Mo3Rh4Ir (Cmm2)

This crystal was built from Mo3Ru4Co (Cmm2; itself made from Ru by substitution) by replacing Ru by Rh, then replacing Co by Ir.

Our DFT code relaxed the cell in r2SCAN, with our DFT code's soft PAW datasets, plane waves to 500 eV, Gaussian smearing of 0.1 eV. That geometry also served for the hybrid HSE06 (our DFT code). A copy was also relaxed with PBEsol (our DFT code) and the machine-learned potential PET-OMat-S.

Computing times, on virtual CPUs of a shared AMD EPYC server
Method | k-points | One run
r2SCAN (our DFT code) | 8×8×7 | 1.8 min on 1 CPU
r2SCAN (VASP) | 8×8×7 | not given
PBEsol (our DFT code) | 8×8×7 | 95 s on 1 CPU
OFR2 (VASP) | 8×8×7 | not given
r2SCAN+rVV10 (our DFT code) | 8×8×7 | 2.6 min on 2 CPUs
HSE06 (our DFT code) | 7×7×6 | 3.5 min on 6 CPUs
PET-OMat-S | n/a | under 1 s on 1 CPU
One run is the wall time to compute the 8-atom cell from scratch, at fixed geometry with those k-points, plus any analysis of its bands, orbitals and charges, which differs between methods.

HSE06 tends to make a metal's bands too wide and its moments too large, so a GGA is often nearer to measurement. The density of states is a broadened average over interpolated bands, and can be 20% or more from the value at the Fermi level itself.

Formation energy (eV/atom): r2SCAN gives −0.136, PBEsol gives −0.144, PET-OMat-S gives −0.137
Volume per atom (Å³): r2SCAN gives 14.45, PBEsol gives 14.22, PET-OMat-S gives 14.69
Bulk modulus (GPa): PBEsol gives 301, PET-OMat-S gives 257
Density of states at E_F (states/eV per atom): r2SCAN gives 0.90, HSE06 gives 0.68, PBEsol gives 0.95
Shear modulus (GPa): PBEsol gives 139, PET-OMat-S gives 116
Debye temperature from elasticity (K): PBEsol gives 448, PET-OMat-S gives 412
Highest phonon at Γ (cm⁻¹): PBEsol gives 226, PET-OMat-S gives 209

It has no band gap in r2SCAN, and the states at the Fermi level are mainly Rh d and Mo d. It has none in HSE06 either.

At 0 K, PBEsol finds no imaginary vibration at the zone centre.

The crystal is orthorhombic (Cmm2). Its primitive cell in POSCAR format:
Mo3Rh4Ir
1.0
2.7049 -3.8722 0
2.7049 3.8722 0
0 0 5.5189
Ir Mo Rh
1 3 4
Direct
0 0 0.7541
0 0.5 0.0114
0.5 0.5 0.72
0.5 0 0.0114
0 0.5 0.5081
0.5 0.5 0.2319
0 0 0.255
0.5 0 0.5081